W4Ni3 (Fmm2)

This crystal was derived from W4Ag3 (Fmm2; itself made from W by substitution) by replacing Ag by Ni.

PBE: plane-wave DFT, gave the structure
PET-OMat-S: machine-learned potential, relaxed for itself

Computing times, on virtual CPUs of a shared Intel Xeon (Granite Rapids) server
Method | k-points | Work | Runs | Total CPU time
PBE | 13×13×13 | 5 cells of 7 atoms, relaxed | 20 | 83 min
PET-OMat-S | n/a | 5 cells of 7 atoms, relaxed, some with phonons and elastic constants | 152 | 1.1 min
This crystal was computed as one of a series. A total includes any relaxation, mostly from another method's geometry, and further runs for band edges, spin states, other properties or references, whose cells and meshes can differ.

The cell's proportions changed by 26% as it relaxed. The density of states is a broadened average over interpolated bands, and can be 20% or more from the value at the Fermi level itself. The properties listed below are for a state with no moment on Ni.

The crystal is orthorhombic (Fmm2). Its primitive cell in fractional coordinates:
a, b, c = 2.673, 2.673, 14.073 Å; α, β, γ = 94.36°, 85.64°, 78.46°
Ni 0.4281 0.5719 0.1439
Ni 0.8646 0.1354 0.2708
Ni 0.5649 0.4351 0.8703
W 0.995 0.005 0.01
W 0.2976 0.7024 0.4049
W 0.7158 0.2842 0.5684
W 0.1341 0.8659 0.7318

Method | Formation energy (eV/atom) | Volume per atom (Å³) | Bulk modulus (GPa) | Density of states at E_F (states/eV per atom)
PBE | 0.090 | 13.97 | n/a | 0.84
PET-OMat-S | 0.096 | 13.94 | 242 | n/a

It has no band gap in PBE, and the states at the Fermi level are mainly W d and Ni d.

At 0 K, PET-OMat-S finds no imaginary vibration at the zone centre. In PBE it is unstable against its elements.